Relaxed structures from a DFT study of Au on Ga's site in Ga2O3 (C2/m)

They can include metastable forms and reference structures, such as a clean host or a free molecule. Learned potentials proposed many of the starting structures, and made any amorphous part.

A periodic cell (AuGa31O48), relaxed in r2SCAN:
80
Lattice="7.5168 1.5199 -5.6385 -6.1282 7.5993 -0.0024 4.7396 7.5993 5.6432" pbc="T T T"
O 3.416 6.034 -5.323
Ga 5.333 3.004 -4.624
Ga 5.317 5.998 -4.615
O 7.255 3.026 -4.279
O 1.119 7.605 -4.266
Ga 8.252 4.548 -3.974
Ga 2.121 6.081 -3.99
Ga 2.106 9.114 -3.942
O 4.972 1.499 -3.468
O 4.957 4.485 -3.449
O 4.807 7.317 -3.343
O 2.548 3.086 -2.257
O 2.504 6.098 -2.199
O 8.706 7.59 -2.194
O 2.586 9.117 -2.182
O 2.568 12.171 -2.2
Ga 5.439 4.557 -1.68
Ga -0.677 6.067 -1.697
Ga -0.685 9.15 -1.705
Ga 5.415 10.656 -1.662
Ga 5.415 7.559 -1.646
O 0.309 4.552 -1.387
O 6.394 9.11 -1.424
O 0.334 10.651 -1.401
O 6.437 12.158 -1.38
O 6.442 6.062 -1.337
O 0.258 7.613 -1.314
Ga 2.234 1.58 -1.106
Ga 2.207 4.577 -1.063
Ga 8.319 9.109 -1.059
Ga 8.344 6.077 -1.038
Ga 2.191 7.605 -1.03
Ga 2.223 10.653 -1.045
O -2.041 5.869 -0.454
O -2.049 9.358 -0.482
O 4.097 4.625 -0.374
O 10.234 9.103 -0.37
O 4.111 13.682 -0.366
O 4.085 7.614 -0.334
O 4.098 10.642 -0.337
O 2.02 3.087 0.319
O 8.173 7.6 0.345
O 8.164 10.61 0.325
O 2.028 6.101 0.358
O -4.069 7.599 0.366
O 2.035 9.13 0.357
O 2.052 12.161 0.355
Ga 3.935 6.119 1.038
Au -2.191 7.589 1.041
Ga 3.937 9.13 1.05
Ga -2.212 10.713 1.006
Ga 3.934 12.163 1.045
Ga 3.949 15.192 1.013
O -0.304 10.646 1.346
O -0.293 4.538 1.386
O 5.844 6.102 1.393
O 5.849 9.117 1.368
O 5.836 12.177 1.351
O -0.253 7.595 1.493
Ga 6.827 10.656 1.622
Ga 0.693 12.166 1.629
Ga 0.729 6.031 1.677
Ga 6.862 7.609 1.671
Ga 0.724 9.16 1.669
O 3.575 4.619 2.195
O 3.569 7.621 2.21
O 3.584 10.642 2.209
O 3.578 13.692 2.182
O -2.697 9.355 2.264
O 1.188 9.109 3.432
O 1.164 12.115 3.392
O 1.203 15.198 3.452
Ga 4.058 7.596 3.974
Ga 4.059 10.63 3.981
Ga -2.07 12.159 3.963
O 5.068 9.109 4.269
O -1.066 13.68 4.278
Ga 0.844 13.623 4.542
Ga 0.822 10.62 4.583
O 2.717 10.58 5.275

A periodic cell (AuGa31O48), relaxed in r2SCAN:
80
Lattice="7.5168 1.5199 -5.6385 -6.1282 7.5993 -0.0024 4.7396 7.5993 5.6432" pbc="T T T"
O 3.398 6.109 -5.289
Ga 5.285 3.055 -4.586
Ga 5.325 6.066 -4.592
O 7.167 3.094 -4.228
O 1.029 7.578 -4.232
Ga 8.215 4.582 -3.98
Ga 2.07 6.088 -3.982
Ga 1.996 9.133 -4.01
O 4.931 1.531 -3.424
O 4.919 4.582 -3.427
O 4.903 7.564 -3.403
O 2.547 9.116 -2.254
O 2.554 3.034 -2.204
O 2.552 6.08 -2.215
O 2.584 12.165 -2.211
O 8.804 7.568 -2.146
Ga 5.441 4.561 -1.671
Ga -0.708 6.096 -1.669
Ga -0.696 9.125 -1.666
Ga 5.464 7.611 -1.642
Ga 5.468 10.638 -1.645
O 0.265 4.568 -1.383
O 6.441 6.082 -1.398
O 6.472 9.124 -1.41
O 0.3 10.64 -1.372
O 6.421 12.178 -1.393
O 0.278 7.606 -1.344
Ga 2.092 1.522 -1.064
Ga 2.194 4.558 -1.06
Ga 2.209 7.606 -1.061
Ga 8.378 9.135 -1.065
Ga 2.228 10.636 -1.077
Ga 8.337 6.072 -1.025
O 4.113 4.545 -0.369
O -2.082 6.067 -0.356
O 4.112 7.609 -0.373
O -2.075 9.16 -0.364
O 4.12 10.649 -0.373
O 10.234 9.134 -0.321
O 4.089 13.66 -0.329
O -4.514 7.613 0.104
O 2.014 3.038 0.337
O 2.089 6.048 0.305
O 2.092 9.159 0.297
O 2.026 12.162 0.338
O 8.16 7.611 0.352
O 8.154 10.657 0.36
Ga 3.941 6.089 1.025
Au -2.222 7.612 0.986
Ga 3.938 9.13 1.028
Ga -2.191 10.676 1.015
Ga 3.916 12.167 1.034
Ga 3.891 15.197 1.057
O 5.84 6.086 1.346
O 5.835 9.128 1.343
O -0.277 4.606 1.401
O -0.276 10.633 1.397
O 5.82 12.159 1.382
O 0.051 7.622 1.497
Ga 0.851 6.059 1.704
Ga 6.831 7.61 1.658
Ga 0.855 9.182 1.7
Ga 6.823 10.646 1.668
Ga 0.707 12.169 1.665
O 3.525 4.553 2.168
O 3.54 7.607 2.173
O -2.604 9.177 2.228
O 3.507 10.66 2.165
O 3.522 13.675 2.215
O 1.179 12.191 3.444
O 1.183 15.214 3.414
O 1.272 9.189 3.497
Ga 3.956 10.681 3.942
Ga -2.164 12.137 3.945
Ga 4.01 7.61 3.964
O 4.954 9.173 4.147
O -1.169 13.648 4.146
Ga 0.803 10.681 4.623
Ga 0.709 13.705 4.574
O 2.696 10.687 5.316

A periodic cell (AuGa31O48, charge +2), relaxed in HSE06:
80
Lattice="7.5168 1.5199 -5.6385 -6.1282 7.5993 -0.0024 4.7396 7.5993 5.6432" pbc="T T T"
O 3.431 6.103 -5.286
Ga 5.292 3.016 -4.595
Ga 5.313 5.987 -4.603
O 7.208 3.033 -4.266
O 1.08 7.594 -4.254
Ga 8.209 4.545 -3.975
Ga 2.086 6.08 -3.981
Ga 2.017 9.114 -3.911
O 4.949 1.504 -3.43
O 4.943 4.539 -3.426
O 4.984 7.591 -3.439
O 2.561 3.054 -2.204
O 2.544 6.095 -2.202
O 8.671 7.592 -2.191
O 2.552 9.119 -2.178
O 2.551 12.148 -2.208
Ga 5.419 4.552 -1.658
Ga -0.646 6.081 -1.702
Ga -0.66 9.112 -1.694
Ga 5.447 7.603 -1.6
Ga 5.441 10.634 -1.601
Ga 5.397 13.682 -1.645
O 0.285 4.555 -1.359
O 6.407 6.072 -1.393
O 6.424 9.12 -1.389
O 0.278 10.634 -1.364
O 6.406 12.166 -1.395
O 0.284 7.6 -1.32
Ga 2.134 1.57 -1.098
Ga 2.201 4.578 -1.049
Ga 8.322 6.067 -1.037
Ga 2.21 7.602 -1.022
Ga 8.33 9.11 -1.033
Ga 2.198 10.646 -1.029
O 4.084 4.562 -0.352
O -2.034 6.097 -0.347
O 4.091 7.601 -0.344
O -2.039 9.102 -0.342
O 10.203 9.117 -0.345
O 4.086 10.635 -0.347
O 4.074 13.675 -0.344
O 2.043 3.017 0.362
O 2.031 6.081 0.365
O -4.098 7.598 0.409
O 8.147 7.596 0.366
O 2.029 9.117 0.37
O 8.153 10.645 0.357
O 2.026 12.155 0.354
Au -2.202 7.597 0.978
Ga -2.208 10.731 1.044
Ga 3.905 15.188 1.034
Ga 3.927 6.104 1.065
Ga 3.925 9.128 1.069
Ga 3.917 12.16 1.053
O -0.306 4.546 1.371
O 5.832 6.088 1.398
O -0.273 7.596 1.428
O 5.837 9.124 1.394
O -0.312 10.647 1.378
O 5.832 12.166 1.379
Ga 0.728 6.026 1.682
Ga 6.828 7.606 1.682
Ga 0.726 9.167 1.68
Ga 6.822 10.649 1.661
Ga 0.695 12.167 1.653
O 3.552 4.581 2.221
O 3.562 7.609 2.211
O -2.537 9.121 2.201
O 3.564 10.647 2.208
O 3.555 13.681 2.211
O 1.157 9.113 3.446
O 1.165 12.149 3.433
O 1.126 15.203 3.48
Ga 4.004 7.604 3.981
Ga 4.018 10.646 3.974
O 4.997 9.121 4.285
O -1.132 13.685 4.288
Ga 0.748 13.634 4.538
Ga 0.8 10.626 4.595
O 2.69 10.643 5.283

A periodic cell (AuGa31O48, charge +1, net moment 1 μB), relaxed in HSE06:
80
Lattice="7.5168 1.5199 -5.6385 -6.1282 7.5993 -0.0024 4.7396 7.5993 5.6432" pbc="T T T"
O 3.414 6.073 -5.294
Ga 5.304 3.013 -4.605
Ga 5.297 5.991 -4.566
O 7.221 3.037 -4.262
O 1.093 7.604 -4.256
Ga 8.213 4.554 -3.966
Ga 2.09 6.088 -3.974
Ga 2.048 9.12 -3.923
O 4.962 1.506 -3.449
O 4.94 4.502 -3.42
O 4.851 7.417 -3.344
O 2.503 3.086 -2.225
O 2.492 6.097 -2.187
O 8.685 7.589 -2.183
O 2.557 9.121 -2.177
O 2.576 12.154 -2.202
Ga 5.429 4.554 -1.655
Ga -0.675 6.098 -1.676
Ga -0.678 9.151 -1.699
Ga 5.428 7.564 -1.602
Ga 5.434 10.625 -1.633
O 6.407 9.097 -1.405
O 0.314 10.652 -1.381
O 6.408 12.153 -1.397
O 0.26 4.569 -1.342
O 6.43 6.057 -1.344
O 0.259 7.625 -1.312
Ga 2.18 1.581 -1.098
Ga 2.179 4.583 -1.041
Ga 8.334 6.068 -1.031
Ga 2.193 7.608 -1.019
Ga 8.321 9.11 -1.039
Ga 2.211 10.649 -1.03
O -2.063 9.292 -0.459
O 4.081 4.6 -0.364
O 10.212 9.117 -0.354
O -2.045 6.064 -0.328
O 4.081 7.6 -0.326
O 4.096 10.632 -0.349
O 4.089 13.679 -0.347
O 8.148 10.632 0.348
O 2.02 3.058 0.36
O 2.02 6.09 0.377
O -4.094 7.607 0.396
O 8.157 7.598 0.368
O 2.033 9.123 0.375
O 2.045 12.157 0.369
Au -2.202 7.591 0.987
Ga -2.2 10.71 0.999
Ga 3.921 15.192 1.035
Ga 3.926 6.102 1.062
Ga 3.928 9.122 1.067
Ga 3.925 12.163 1.06
O -0.314 4.549 1.404
O 5.838 6.09 1.405
O 5.841 9.118 1.38
O -0.296 10.65 1.365
O 5.83 12.178 1.362
O -0.275 7.592 1.451
Ga 6.81 10.655 1.643
Ga 0.717 6.036 1.691
Ga 6.837 7.606 1.682
Ga 0.715 9.154 1.677
Ga 0.699 12.168 1.657
O 3.572 4.573 2.205
O 3.568 7.608 2.22
O -2.539 9.148 2.189
O 3.583 10.643 2.214
O 3.569 13.687 2.216
O 1.155 9.116 3.445
O 1.169 12.15 3.435
O 1.146 15.2 3.472
Ga 4.028 7.603 3.987
Ga 4.031 10.643 3.988
Ga -2.107 12.153 3.979
O 5.02 9.12 4.285
O -1.118 13.677 4.284
Ga 0.799 10.628 4.598
Ga 0.769 13.643 4.56
O 2.693 10.632 5.293

A periodic cell (AuGa31O48), relaxed in HSE06:
80
Lattice="7.5168 1.5199 -5.6385 -6.1282 7.5993 -0.0024 4.7396 7.5993 5.6432" pbc="T T T"
O 3.402 6.04 -5.319
Ga 5.32 2.992 -4.62
Ga 5.265 5.982 -4.515
O 7.242 3.03 -4.262
O 1.125 7.614 -4.268
Ga 8.209 4.558 -3.956
Ga 2.128 6.102 -3.958
Ga 2.096 9.123 -3.934
O 4.984 1.491 -3.467
O 4.933 4.427 -3.42
O 4.652 7.176 -3.229
O 2.405 3.119 -2.249
O 2.362 6.092 -2.152
O 8.699 7.584 -2.175
O 2.562 9.124 -2.173
O 2.601 12.162 -2.199
Ga 5.425 4.559 -1.66
Ga -0.682 6.113 -1.652
Ga -0.683 9.19 -1.709
Ga 5.433 10.604 -1.668
Ga 5.384 7.517 -1.631
O 6.385 9.059 -1.43
O 0.347 10.675 -1.393
O 6.414 12.132 -1.415
O 0.22 4.572 -1.298
O 6.449 6.044 -1.312
O 0.234 7.656 -1.29
Ga 2.214 1.595 -1.109
Ga 2.146 4.581 -1.023
Ga 8.342 6.068 -1.023
Ga 2.176 7.616 -1.008
Ga 8.308 9.1 -1.043
Ga 2.226 10.656 -1.031
O -2.083 9.5 -0.589
O 4.07 4.657 -0.378
O 10.222 9.107 -0.365
O 4.11 10.632 -0.356
O 4.107 13.682 -0.351
O -2.046 6.041 -0.308
O 4.065 7.604 -0.309
O 8.14 10.606 0.333
O 2 3.09 0.365
O 2.007 6.096 0.402
O -4.076 7.619 0.374
O 8.172 7.593 0.371
O 2.038 9.134 0.381
O 2.069 12.16 0.381
Au -2.182 7.586 0.998
Ga -2.192 10.705 0.955
Ga 3.95 15.186 1.033
Ga 3.923 6.104 1.057
Ga 3.935 9.116 1.062
Ga 3.945 12.168 1.064
O -0.281 10.658 1.347
O 5.844 12.202 1.329
O -0.337 4.547 1.449
O 5.844 6.093 1.41
O 5.846 9.113 1.361
O -0.261 7.589 1.469
Ga 6.793 10.666 1.617
Ga 0.705 6.034 1.706
Ga 6.846 7.607 1.676
Ga 0.708 9.151 1.672
Ga 0.707 12.173 1.656
O 3.596 4.568 2.193
O 3.579 7.609 2.229
O -2.52 9.169 2.163
O 3.614 10.642 2.216
O 3.597 13.69 2.223
O 1.154 9.11 3.441
O 1.181 12.148 3.431
O 1.164 15.2 3.461
Ga 4.05 7.594 3.99
Ga 4.036 10.634 4
Ga -2.09 12.139 3.969
O 5.034 9.113 4.288
O -1.098 13.665 4.275
Ga 0.803 10.622 4.597
Ga 0.795 13.648 4.573
O 2.692 10.607 5.299

A periodic cell (AuGa31O48, charge -1, net moment 1 μB), relaxed in HSE06:
80
Lattice="7.5168 1.5199 -5.6385 -6.1282 7.5993 -0.0024 4.7396 7.5993 5.6432" pbc="T T T"
O 3.39 6.024 -5.312
Ga 5.326 3 -4.611
Ga 5.287 6.017 -4.561
O 7.24 3.041 -4.253
O 1.118 7.602 -4.257
Ga 8.215 4.564 -3.953
Ga 2.13 6.095 -3.953
Ga 2.102 9.123 -3.968
O 4.994 1.495 -3.456
O 4.951 4.451 -3.432
O 4.639 7.166 -3.24
O 2.43 3.087 -2.238
O 2.379 6.08 -2.151
O 8.719 7.581 -2.154
O 2.54 9.118 -2.188
O 2.559 12.175 -2.184
Ga 5.43 4.568 -1.67
Ga 5.384 7.541 -1.656
Ga -0.696 9.176 -1.683
Ga 5.422 10.64 -1.666
Ga -0.704 6.088 -1.649
O 6.383 9.084 -1.435
O 0.334 10.67 -1.383
O 6.423 12.149 -1.372
O 0.245 4.559 -1.325
O 6.441 6.065 -1.318
O 0.229 7.634 -1.301
Ga 2.208 1.553 -1.071
Ga 2.16 4.561 -1.026
Ga 8.334 6.075 -1.012
Ga 2.167 7.61 -1.018
Ga 8.312 9.112 -1.046
Ga 2.221 10.652 -1.041
O -2.089 9.473 -0.553
O 4.084 4.643 -0.379
O -2.068 5.914 -0.394
O 10.231 9.106 -0.357
O 4.069 7.614 -0.325
O 4.103 10.643 -0.345
O 4.109 13.675 -0.35
O -4.178 7.611 0.287
O 8.144 10.6 0.348
O 1.991 3.099 0.359
O 2.034 6.085 0.387
O 8.174 7.601 0.372
O 2.053 9.149 0.365
O 2.055 12.167 0.383
Ga 3.93 6.106 1.04
Ga -2.204 10.683 0.993
Ga 3.954 15.187 1.041
Au -2.178 7.581 1.085
Ga 3.936 9.123 1.05
Ga 3.942 12.168 1.061
O -0.313 4.567 1.449
O 5.844 6.099 1.389
O 5.843 9.115 1.35
O -0.28 10.644 1.363
O 5.84 12.189 1.353
O -0.14 7.601 1.494
Ga 6.8 10.658 1.633
Ga 0.749 6.045 1.713
Ga 6.844 7.609 1.671
Ga 0.749 9.158 1.689
Ga 0.69 12.17 1.655
O 3.599 4.596 2.192
O 3.578 7.615 2.218
O 3.598 10.643 2.213
O 3.598 13.686 2.214
O -2.652 9.316 2.256
O 1.145 12.146 3.422
O 1.182 15.202 3.436
O 1.183 9.133 3.467
Ga 4.052 7.593 3.986
Ga 4.032 10.637 3.996
Ga -2.085 12.144 3.965
O 5.025 9.119 4.26
O -1.099 13.666 4.255
Ga 0.805 10.639 4.608
Ga 0.811 13.667 4.591
O 2.699 10.598 5.301

A periodic cell (AuGa31O48, charge -2), relaxed in HSE06:
80
Lattice="7.5168 1.5199 -5.6385 -6.1282 7.5993 -0.0024 4.7396 7.5993 5.6432" pbc="T T T"
O 3.403 6.011 -5.301
Ga 5.362 6.037 -4.67
Ga 5.355 3.013 -4.596
O 7.261 3.06 -4.272
O 1.117 7.57 -4.284
Ga 8.265 4.571 -3.967
Ga 2.112 6.058 -3.982
Ga 2.093 9.112 -4.014
Au 4.797 9.119 -3.693
O 5.002 4.498 -3.463
O 5.035 1.504 -3.439
O 4.794 7.14 -3.262
O 2.518 3.057 -2.239
O 2.446 6.075 -2.189
O 8.721 7.585 -2.18
O 2.355 9.11 -2.174
O 2.486 12.17 -2.174
Ga 5.444 4.592 -1.7
Ga -0.751 6.074 -1.637
Ga 5.457 7.593 -1.602
Ga -0.718 9.141 -1.634
Ga 5.452 10.638 -1.63
O 0.271 4.561 -1.383
O 6.453 6.082 -1.309
O 0.222 7.595 -1.333
O 6.472 9.117 -1.277
O 0.273 10.67 -1.34
O 6.444 12.152 -1.35
Ga 2.234 1.499 -1.058
Ga 2.173 4.553 -1.057
Ga 8.387 9.123 -1.056
Ga 8.352 6.085 -1.028
Ga 2.136 7.591 -1.024
Ga 2.174 10.645 -1.031
O 4.095 4.634 -0.407
O -2.086 5.877 -0.423
O 4.074 7.629 -0.354
O 10.271 9.103 -0.361
O -2.083 9.323 -0.443
O 4.087 10.628 -0.358
O 4.12 13.649 -0.38
O -4.365 7.593 0.102
O 2.003 3.103 0.315
O 2.038 6.099 0.355
O 8.212 7.592 0.369
O 2.04 9.145 0.376
O 8.195 10.607 0.37
O 2.05 12.163 0.378
Ga -2.175 10.687 0.935
Ga 3.924 6.117 1.028
Ga 3.917 9.125 1.049
Ga 3.941 12.158 1.04
Ga 3.963 15.182 1.057
O -0.26 4.565 1.399
O 5.849 6.098 1.351
O 5.839 9.108 1.365
O -0.284 10.644 1.381
O 5.844 12.141 1.354
O -0.214 7.607 1.457
Ga 6.854 7.602 1.645
Ga 6.836 10.626 1.64
Ga 0.709 6.106 1.675
Ga 0.698 9.112 1.679
Ga 0.69 12.166 1.653
O 3.591 4.618 2.15
O 3.59 7.616 2.21
O 3.583 10.649 2.191
O 3.616 13.669 2.196
O -2.747 9.582 2.35
O 1.147 12.143 3.412
O 1.246 15.193 3.379
O 1.197 9.142 3.457
Ga -2.084 12.123 3.915
Ga 4.107 7.584 3.98
Ga 4.045 10.642 3.962
O 5.043 9.139 4.181
O -1.089 13.63 4.179
Ga 0.824 10.647 4.6
Ga 0.84 13.688 4.597
O 2.725 10.589 5.27

A periodic cell (AuGa31O48, net moment 2 μB), relaxed in HSE06:
80
Lattice="7.5168 1.5199 -5.6385 -6.1282 7.5993 -0.0024 4.7396 7.5993 5.6432" pbc="T T T"
O 3.405 6.061 -5.282
Ga 5.307 3.022 -4.595
Ga 5.318 6.03 -4.592
O 7.215 3.045 -4.252
O 1.081 7.588 -4.246
Ga 8.219 4.554 -3.964
Ga 2.087 6.076 -3.971
Ga 2.049 9.115 -3.964
O 4.967 1.507 -3.438
O 4.954 4.526 -3.429
O 4.869 7.446 -3.368
O 2.526 3.053 -2.211
O 2.506 6.083 -2.189
O 8.708 7.581 -2.163
O 2.536 9.111 -2.199
O 2.541 12.161 -2.19
Ga 5.435 4.558 -1.662
Ga -0.695 6.07 -1.675
Ga -0.695 9.135 -1.674
Ga 5.429 7.581 -1.632
Ga 5.429 10.653 -1.639
O 0.28 4.553 -1.369
O 6.407 9.117 -1.408
O 0.301 10.642 -1.375
O 6.418 12.166 -1.358
O 6.425 6.07 -1.344
O 0.251 7.603 -1.327
Ga 2.167 1.541 -1.064
Ga 2.19 4.563 -1.042
Ga 8.328 6.07 -1.021
Ga 2.184 7.599 -1.03
Ga 8.325 9.118 -1.045
Ga 2.208 10.64 -1.042
O 4.095 4.581 -0.36
O -2.065 5.951 -0.408
O -2.065 9.25 -0.412
O 4.086 7.607 -0.346
O 10.217 9.113 -0.346
O 4.095 10.638 -0.344
O 4.092 13.667 -0.349
O -4.204 7.597 0.299
O 2.014 3.061 0.353
O 2.046 6.074 0.359
O 8.157 7.603 0.369
O 2.048 9.136 0.356
O 8.15 10.626 0.365
O 2.033 12.156 0.371
Ga 3.932 6.103 1.044
Au -2.202 7.598 1.035
Ga -2.206 10.689 1.035
Ga 3.921 15.188 1.041
Ga 3.929 9.126 1.052
Ga 3.922 12.157 1.054
O -0.285 4.564 1.404
O 5.837 6.091 1.388
O 5.838 9.117 1.371
O -0.29 10.632 1.38
O 5.827 12.16 1.382
O -0.163 7.599 1.47
Ga 0.757 6.05 1.698
Ga 6.834 7.604 1.679
Ga 0.754 9.15 1.693
Ga 6.815 10.644 1.663
Ga 0.686 12.162 1.659
O 3.57 4.594 2.199
O 3.562 7.612 2.208
O 3.565 10.641 2.211
O 3.567 13.678 2.205
O -2.65 9.269 2.264
O 1.14 12.146 3.43
O 1.168 15.201 3.449
O 1.187 9.138 3.47
Ga 4.025 7.598 3.981
Ga 4.021 10.643 3.986
Ga -2.104 12.153 3.972
O 5.008 9.123 4.252
O -1.122 13.674 4.257
Ga 0.802 10.644 4.613
Ga 0.78 13.658 4.576
O 2.698 10.625 5.3

A periodic cell (AuGa31O48, charge +2), relaxed in DD-RSH-CAM:
80
Lattice="7.5168 1.5199 -5.6385 -6.1282 7.5993 -0.0024 4.7396 7.5993 5.6432" pbc="T T T"
O 3.441 6.106 -5.273
Ga 5.301 3.016 -4.601
Ga 5.322 5.988 -4.61
O 7.217 3.031 -4.275
O 1.091 7.595 -4.267
Ga 8.203 4.544 -3.976
Ga 2.081 6.081 -3.982
Ga 2.015 9.114 -3.912
O 5.029 7.605 -3.451
O 4.994 1.503 -3.436
O 4.984 4.54 -3.433
O 2.52 3.052 -2.197
O 2.503 6.096 -2.196
O 8.629 7.591 -2.187
O 2.508 9.12 -2.171
O 2.51 12.149 -2.202
Ga 5.424 4.553 -1.657
Ga -0.638 6.082 -1.699
Ga -0.652 9.113 -1.692
Ga 5.45 7.603 -1.599
Ga 5.445 10.633 -1.601
O 6.399 6.074 -1.382
O 6.415 9.119 -1.377
O 0.27 10.635 -1.353
O 6.399 12.163 -1.386
O 0.278 4.556 -1.349
O 0.279 7.601 -1.317
Ga 2.125 1.569 -1.091
Ga 2.194 4.58 -1.045
Ga 8.314 6.067 -1.031
Ga 2.203 7.602 -1.012
Ga 8.323 9.11 -1.029
Ga 2.191 10.649 -1.021
O 4.076 4.557 -0.362
O -2.039 6.11 -0.353
O 4.082 7.602 -0.357
O 10.195 9.117 -0.357
O 4.08 10.634 -0.36
O 4.067 13.674 -0.358
O -2.044 9.086 -0.348
O 2.052 3.014 0.374
O 2.037 6.08 0.38
O -4.074 7.597 0.43
O 8.154 7.597 0.379
O 2.034 9.119 0.385
O 8.162 10.645 0.37
O 2.033 12.154 0.368
Au -2.198 7.596 0.968
Ga -2.2 10.729 1.036
Ga 3.926 12.161 1.046
Ga 3.914 15.186 1.027
Ga 3.932 6.107 1.062
Ga 3.93 9.129 1.065
O -0.298 4.547 1.362
O 5.838 6.088 1.385
O -0.285 7.596 1.404
O 5.843 9.125 1.383
O -0.306 10.645 1.369
O 5.841 12.167 1.368
Ga 0.717 6.032 1.68
Ga 6.82 7.606 1.681
Ga 0.714 9.16 1.679
Ga 6.817 10.649 1.66
Ga 0.687 12.167 1.652
O 3.59 4.579 2.214
O 3.603 7.611 2.209
O -2.492 9.106 2.189
O 3.604 10.649 2.204
O 3.599 13.681 2.206
O 1.115 9.114 3.448
O 1.125 12.149 3.437
O 1.087 15.202 3.485
Ga 4.013 7.603 3.985
Ga 4.025 10.647 3.977
Ga -2.114 12.16 3.992
O 4.992 9.123 4.294
O -1.138 13.682 4.293
Ga 0.738 13.632 4.545
Ga 0.793 10.624 4.601
O 2.683 10.649 5.273

A periodic cell (AuGa31O48, charge +1, net moment 1 μB), relaxed in DD-RSH-CAM:
80
Lattice="7.5168 1.5199 -5.6385 -6.1282 7.5993 -0.0024 4.7396 7.5993 5.6432" pbc="T T T"
O 3.421 6.073 -5.283
Ga 5.313 3.013 -4.611
Ga 5.305 5.988 -4.578
O 7.23 3.037 -4.271
O 1.102 7.604 -4.269
Ga 8.208 4.554 -3.967
Ga 2.083 6.087 -3.975
Ga 2.043 9.12 -3.923
O 5.005 1.508 -3.454
O 4.982 4.504 -3.426
O 4.894 7.412 -3.343
O 2.462 3.089 -2.222
O 2.456 6.099 -2.183
O 8.644 7.589 -2.179
O 2.515 9.121 -2.171
O 2.535 12.155 -2.196
Ga 5.433 4.555 -1.654
Ga -0.67 6.101 -1.672
Ga -0.675 9.153 -1.696
Ga 5.435 7.565 -1.59
Ga 5.437 10.624 -1.633
O 6.401 9.098 -1.393
O 0.306 10.653 -1.371
O 6.399 12.151 -1.388
O 0.252 4.572 -1.335
O 6.423 6.057 -1.333
O 0.253 7.627 -1.308
Ga 2.176 1.585 -1.093
Ga 2.171 4.585 -1.035
Ga 8.328 6.068 -1.024
Ga 2.185 7.608 -1.012
Ga 8.317 9.11 -1.032
Ga 2.202 10.65 -1.022
O -2.072 9.297 -0.474
O 4.074 4.6 -0.374
O 10.207 9.118 -0.365
O 4.088 10.631 -0.36
O 4.083 13.68 -0.358
O -2.052 6.071 -0.332
O 4.074 7.598 -0.333
O 2.026 3.06 0.369
O 2.025 6.09 0.389
O -4.084 7.608 0.411
O 8.165 7.599 0.38
O 2.038 9.121 0.388
O 8.155 10.633 0.359
O 2.052 12.157 0.38
Au -2.193 7.586 0.982
Ga -2.193 10.707 0.986
Ga 3.929 15.193 1.029
Ga 3.931 6.1 1.057
Ga 3.934 9.122 1.062
Ga 3.932 12.164 1.054
O -0.308 4.547 1.393
O 5.845 6.089 1.395
O -0.275 7.589 1.438
O 5.847 9.118 1.371
O -0.291 10.65 1.357
O 5.837 12.177 1.352
Ga 6.804 10.655 1.641
Ga 0.71 6.035 1.69
Ga 6.831 7.605 1.681
Ga 0.705 9.152 1.675
Ga 0.694 12.167 1.656
O 3.612 4.569 2.198
O 3.608 7.607 2.217
O -2.496 9.138 2.18
O 3.622 10.644 2.21
O 3.61 13.688 2.212
O 1.114 9.115 3.448
O 1.129 12.151 3.44
O 1.107 15.2 3.476
Ga 4.036 7.603 3.989
Ga 4.038 10.643 3.988
Ga -2.102 12.153 3.978
O 5.017 9.122 4.292
O -1.123 13.676 4.29
Ga 0.791 10.627 4.603
Ga 0.761 13.643 4.567
O 2.687 10.632 5.281

A periodic cell (AuGa31O48), relaxed in DD-RSH-CAM:
80
Lattice="7.5168 1.5199 -5.6385 -6.1282 7.5993 -0.0024 4.7396 7.5993 5.6432" pbc="T T T"
O 3.408 6.039 -5.307
Ga 5.329 2.992 -4.627
Ga 5.27 5.979 -4.517
O 7.252 3.03 -4.271
O 1.133 7.612 -4.279
Ga 8.206 4.559 -3.959
Ga 2.119 6.1 -3.958
Ga 2.089 9.122 -3.936
O 5.028 1.493 -3.473
O 4.977 4.425 -3.425
O 4.697 7.169 -3.222
O 2.373 3.121 -2.245
O 2.343 6.096 -2.152
O 8.658 7.584 -2.171
O 2.521 9.124 -2.168
O 2.562 12.161 -2.194
Ga 5.432 4.561 -1.659
Ga -0.68 9.192 -1.708
Ga 5.436 10.603 -1.669
Ga -0.678 6.114 -1.649
Ga 5.391 7.512 -1.616
O 6.378 9.059 -1.42
O 0.338 10.674 -1.381
O 6.404 12.131 -1.404
O 0.217 4.575 -1.295
O 6.446 6.041 -1.298
O 0.228 7.657 -1.288
Ga 2.207 1.6 -1.106
Ga 2.142 4.585 -1.02
Ga 8.336 6.067 -1.017
Ga 2.17 7.616 -1.003
Ga 8.302 9.1 -1.035
Ga 2.216 10.655 -1.024
O -2.092 9.501 -0.602
O 4.065 4.656 -0.388
O 10.217 9.108 -0.375
O 4.101 10.63 -0.369
O 4.101 13.683 -0.361
O -2.055 6.049 -0.315
O 4.057 7.602 -0.312
O 8.146 10.607 0.345
O 2.007 3.094 0.372
O 2.011 6.096 0.411
O -4.07 7.623 0.386
O 8.179 7.594 0.382
O 2.042 9.131 0.393
O 2.075 12.16 0.391
Ga -2.186 10.704 0.944
Au -2.177 7.584 0.99
Ga 3.957 15.187 1.028
Ga 3.928 6.102 1.052
Ga 3.94 9.115 1.057
Ga 3.952 12.168 1.057
O -0.276 10.657 1.339
O 5.849 12.199 1.324
O -0.329 4.546 1.436
O 5.85 6.092 1.4
O 5.852 9.113 1.353
O -0.26 7.586 1.455
Ga 6.789 10.664 1.618
Ga 0.698 6.034 1.704
Ga 6.839 7.605 1.674
Ga 0.698 9.148 1.671
Ga 0.701 12.171 1.654
O 3.633 4.566 2.188
O 3.617 7.608 2.226
O -2.48 9.165 2.153
O 3.651 10.643 2.211
O 3.636 13.69 2.219
O 1.111 9.11 3.445
O 1.139 12.149 3.435
O 1.125 15.202 3.464
Ga 4.056 7.596 3.992
Ga 4.042 10.638 4
Ga -2.084 12.14 3.969
O 5.028 9.117 4.294
O -1.105 13.666 4.281
Ga 0.795 10.623 4.604
Ga 0.787 13.649 4.58
O 2.685 10.608 5.288
